Ga3Al4NAs6 (R3m)

The starting structure is that of AlAs (F-43m), with 3/7 of the Al replaced by Ga and 1/7 of the As replaced by N in one ordered arrangement.

How was it computed?
VASP relaxed the cell in r2SCAN, with PBE PAW potentials (N, Al, Ga_d, As), a 520 eV cutoff, Gaussian smearing of 0.02 eV. A copy was also relaxed with PBEsol (VASP) and the machine-learned potential PET-OMAD-S+D3(BJ).

Computing times, on virtual CPUs of a shared Intel Xeon server
Method | k-points | One run
r2SCAN (VASP) | 7×7×7 | 4.5 min on 6 CPUs
PBEsol (VASP) | 7×7×7 | 5.6 min on 2 CPUs
r2SCAN+rVV10 (VASP) | 7×7×7 | 51 min on 2 CPUs
PET-OMAD-S+D3(BJ) | n/a | under 1 s on 1 CPU
One run is the wall time to compute the 14-atom cell from scratch, at fixed geometry with those k-points, plus any analysis of its bands, orbitals and charges, which differs between methods.

A machine-learned potential finds that this structure, once disturbed, distorts and gains at least 75 meV per atom.

What does the calculation predict?
Method | Band gap (eV) | Formation energy (eV/atom) | Volume per atom (Å³) | Bulk modulus (GPa)
r2SCAN | 0.28 | −0.461 | 20.99 | n/a
PBEsol | 0.00 | −0.310 | 20.99 | n/a
PET-OMAD-S+D3(BJ) | n/a | −0.269 | 20.33 | 78

The r2SCAN gap is so narrow that the bands may be crossed or inverted.

What is known of its stability?
At 0 K, PET-OMAD-S+D3(BJ) finds it unstable, with imaginary vibration in a supercell of 56 atoms (down to 146i cm⁻¹).

Where are the atoms?
data_Ga3Al4NAs6
_symmetry_space_group_name_H-M 'R3m'
_symmetry_Int_Tables_number 160
_cell_length_a 3.898
_cell_length_b 3.898
_cell_length_c 66.984
_cell_angle_alpha 90
_cell_angle_beta 90
_cell_angle_gamma 120
loop_
_atom_site_label
_atom_site_fract_x
_atom_site_fract_y
_atom_site_fract_z
N1 0 0 0.8216
Al1 0 0 0.7163
Al2 0 0 0.1483
Al3 0 0 0.5676
Al4 0 0 0.2839
Ga1 0 0 0
Ga2 0 0 0.4324
Ga3 0 0 0.8509
As1 0 0 0.6797
As2 0 0 0.3958
As3 0 0 0.1119
As4 0 0 0.5311
As5 0 0 0.2473
As6 0 0 0.9635